Relaxed structures: HfPtSe2Te2

In HfPtSe2Te2, every Pt atom was replaced by Zr or Mo. Each began in the structure of HfPtSe2Te2, and the atoms and the lattice relaxed within its symmetry.

HfPtSe2Te2 (P2/m), unstable to distortion according to a learned potential, relaxed in rev-vdW-DF2 (VASP):
{"group": "P2/m", "cell": {"a": 6.196, "b": 3.838, "c": 6.352, "beta": 91.52}, "sites": [["Hf", "1a", 0, 0, 0], ["Pt", "1f", 0, 0.5, 0.5], ["Se", "2m", 0.2296, 0, 0.6514], ["Te", "2n", 0.2998, 0.5, 0.1783]]}

HfZrSe2Te2 (P2/m), held on the lattice of HfPtSe2Te2, relaxed in rev-vdW-DF2 (VASP):
{"group": "P2/m", "cell": {"a": 6.196, "b": 3.838, "c": 6.352, "beta": 91.49}, "sites": [["Hf", "1a", 0, 0, 0], ["Se", "2m", 0.2541, 0, 0.6714], ["Te", "2n", 0.2978, 0.5, 0.1704], ["Zr", "1f", 0, 0.5, 0.5]]}
